Crystal record: TaCo4Au (F-43m)

TaCo4Au was modelled from TaFe4Au (F-43m) by replacing Fe by Co.

Method
Our DFT code relaxed the cell in PBEsol, with our DFT code's soft PAW datasets, plane waves to 420 eV, Gaussian smearing of 0.1 eV. A copy was also relaxed with the hybrid HSE06 (our DFT code) and the machine-learned potential MACE-MPA-0.

Computing times, on virtual CPUs of a shared AMD EPYC server
Method | k-points | One run
PBEsol (our DFT code) | 9×9×9 | 40 s on 1 CPU
r2SCAN (our DFT code) | 9×9×9 | 38 s on 1 CPU
TM (VASP) | 9×9×9 | not given
HSE06 (our DFT code) | 7×7×7 | 47 s on 8 CPUs
MACE-MPA-0 | n/a | under 1 s on 1 CPU
PBEsol+DMFT (w2dynamics) | 16×16×16 | not given
One run is the wall time to compute the 6-atom cell from scratch, at fixed geometry with those k-points, plus any analysis of its bands, orbitals and charges, which differs between methods. DMFT's k-points and times are for primitive cells, which can have fewer atoms, and one run covers its bands and all the iterations of its loop.

HSE06 tends to make a metal's bands too wide and its moments too large, so a GGA is often nearer to measurement. The density of states is a broadened average over interpolated bands, and can be 20% or more from the value at the Fermi level itself. Bulk TaCo4Au was computed with parallel spins. At its relaxed geometry under PBEsol, one antiparallel start ends about 20 meV per magnetic atom higher, and no other order was tried.

Properties
Property | PBEsol | HSE06 | MACE-MPA-0
Formation energy (eV/atom) | −0.126 | n/a | −0.098
Spin moment per atom (μB) | 0.47 | 1.15 | n/a
Volume per atom (Å³) | 12.16 | n/a | 12.75
Bulk modulus (GPa) | 244 | n/a | 233
Density of states at E_F (states/eV per atom) | 1.47 | 0.56 | n/a
Shear modulus (GPa) | 107 | n/a | 85

It has no band gap in PBEsol, and the states at the Fermi level are mainly Co d. It has none in HSE06 either. With 12×12×12 k-points in place of 9×9×9, PBEsol gives a spin moment per atom of 0.51 μB. Dynamical mean-field theory (PBEsol+DMFT in w2dynamics; U = 7.3 eV and J = 0.88 eV on Co d) describes the paramagnet at 600 K. Such results depend on U and J. The paramagnet is a Fermi liquid. It has a mass enhancement of 1.7 and no large unscreened d moment.

Stability
At 0 K, PBEsol finds no imaginary vibration at the zone centre, though r2SCAN in our DFT code finds it unstable, with imaginary vibration at the zone centre (down to 268i cm⁻¹).

Structure
The crystal is cubic (F-43m). Its primitive cell in POSCAR format:
TaCo4Au
1.0
0 3.3162 3.3162
3.3162 0 3.3162
3.3162 3.3162 0
Co Ta Au
4 1 1
Direct
0.3752 0.8745 0.3752
0.3752 0.3752 0.8745
0.3752 0.3752 0.3752
0.8745 0.3752 0.3752
0 0 0
0.75 0.75 0.75